Relaxed structures: Sr4Ag3Sn

In Sr4Ag3Sn, every Ag atom was replaced by Li, Pd or Au. Each began in the structure of Sr4Ag3Sn, and the atoms and the lattice relaxed within its symmetry.

Sr4Ag3Sn (Pmm2), relaxed in PBEsol (VASP):
{"group": "Pmm2", "cell": {"a": 4.449, "b": 4.766, "c": 11.808}, "sites": [["Ag", "1a", 0, 0, 0.7053], ["Ag", "1b", 0, 0.5, 0.5738], ["Ag", "1c", 0.5, 0, 0.2087], ["Sn", "1d", 0.5, 0.5, 0.0698], ["Sr", "1a", 0, 0, 0.999], ["Sr", "1b", 0, 0.5, 0.2844], ["Sr", "1c", 0.5, 0, 0.4996], ["Sr", "1d", 0.5, 0.5, 0.7797]]}

Sr4Pd3Sn (Pmm2), relaxed in r2SCAN (VASP):
{"group": "Pmm2", "cell": {"a": 4.437, "b": 4.724, "c": 11.378}, "sites": [["Pd", "1a", 0, 0, 0.7047], ["Pd", "1b", 0, 0.5, 0.5714], ["Pd", "1c", 0.5, 0, 0.1966], ["Sn", "1d", 0.5, 0.5, 0.0836], ["Sr", "1a", 0, 0, 0.9925], ["Sr", "1b", 0, 0.5, 0.2961], ["Sr", "1c", 0.5, 0, 0.5065], ["Sr", "1d", 0.5, 0.5, 0.7687]]}

Sr4Au3Sn (Pmm2), relaxed in r2SCAN (VASP):
{"group": "Pmm2", "cell": {"a": 4.427, "b": 4.743, "c": 11.794}, "sites": [["Au", "1a", 0, 0, 0.712], ["Au", "1b", 0, 0.5, 0.5656], ["Au", "1c", 0.5, 0, 0.2184], ["Sn", "1d", 0.5, 0.5, 0.0668], ["Sr", "1a", 0, 0, 0.9989], ["Sr", "1b", 0, 0.5, 0.2849], ["Sr", "1c", 0.5, 0, 0.4994], ["Sr", "1d", 0.5, 0.5, 0.7744]]}

Sr4Pd3Sn (Pmm2), held on the lattice of Sr4Ag3Sn, relaxed in PBEsol (VASP):
{"group": "Pmm2", "cell": {"a": 4.449, "b": 4.766, "c": 11.808}, "sites": [["Pd", "1a", 0, 0, 0.7005], ["Pd", "1b", 0, 0.5, 0.5758], ["Pd", "1c", 0.5, 0, 0.1892], ["Sn", "1d", 0.5, 0.5, 0.0852], ["Sr", "1a", 0, 0, 0.9942], ["Sr", "1b", 0, 0.5, 0.2954], ["Sr", "1c", 0.5, 0, 0.5139], ["Sr", "1d", 0.5, 0.5, 0.766]]}

Sr4Pd3Sn (Pmm2), held on the lattice of Sr4Ag3Sn, relaxed in r2SCAN (VASP):
{"group": "Pmm2", "cell": {"a": 4.522, "b": 4.834, "c": 11.972}, "sites": [["Pd", "1a", 0, 0, 0.7024], ["Pd", "1b", 0, 0.5, 0.5749], ["Pd", "1c", 0.5, 0, 0.1854], ["Sn", "1d", 0.5, 0.5, 0.0858], ["Sr", "1a", 0, 0, 0.9956], ["Sr", "1b", 0, 0.5, 0.2934], ["Sr", "1c", 0.5, 0, 0.5163], ["Sr", "1d", 0.5, 0.5, 0.7664]]}
